Monoclinic Na5HF4 from first principles

Na5HF4 was derived from Cs5HF4 (C2/m) by replacing Cs by Na.

Method
VASP relaxed the cell in r2SCAN, with PBE PAW potentials (H, F, Na_pv), a 520 eV cutoff, Gaussian smearing of 0.02 eV. That geometry also served for the hybrid HSE06 (VASP). A copy was also relaxed with PBEsol (Quantum ESPRESSO) and the machine-learned potential PET-MAD-S 1.6.

Computing times, on virtual CPUs of a shared Intel Xeon server
Method | k-points | One run
r2SCAN (VASP) | 8×8×8 | not given
PBEsol (Quantum ESPRESSO) | 8×8×8 | 78 s on 8 CPUs
HSE06 (VASP) | 4×4×4 | not given
PET-MAD-S 1.6 | n/a | under 1 s on 1 CPU
One run is the wall time to compute the 10-atom cell from scratch, at fixed geometry with those k-points, plus any analysis of its bands, orbitals and charges, which differs between methods.

Structure
data_Na5HF4
_symmetry_space_group_name_H-M 'C2/m'
_symmetry_Int_Tables_number 12
_cell_length_a 10.808
_cell_length_b 3.26
_cell_length_c 7.983
_cell_angle_alpha 90
_cell_angle_beta 119.51
_cell_angle_gamma 90
loop_
_atom_site_label
_atom_site_fract_x
_atom_site_fract_y
_atom_site_fract_z
H1 0 0 0.5
F1 0.1998 0 0.2985
F2 0.4001 0 0.0986
Na1 0 0 0
Na2 0.7987 0 0.1971
Na3 0.6019 0 0.3975

Properties
Property | r2SCAN | HSE06 | PBEsol | PET-MAD-S 1.6
Band gap (eV) | 5.07 | 5.78 | 4.11 | n/a
Formation energy (eV/atom) | −2.447 | n/a | −2.201 | −2.434
Volume per atom (Å³) | 12.24 | n/a | 12.73 | 12.34
Bulk modulus (GPa) | n/a | n/a | n/a | 43
Harmonic-mean electron mass (m_e) | 0.713 | n/a | 0.698 | n/a

In r2SCAN the gap is indirect; the valence edge is mainly H s; the conduction edge is mainly Na s and F s.

Stability
At 0 K, PET-MAD-S 1.6 finds no imaginary vibration in a supercell of 80 atoms.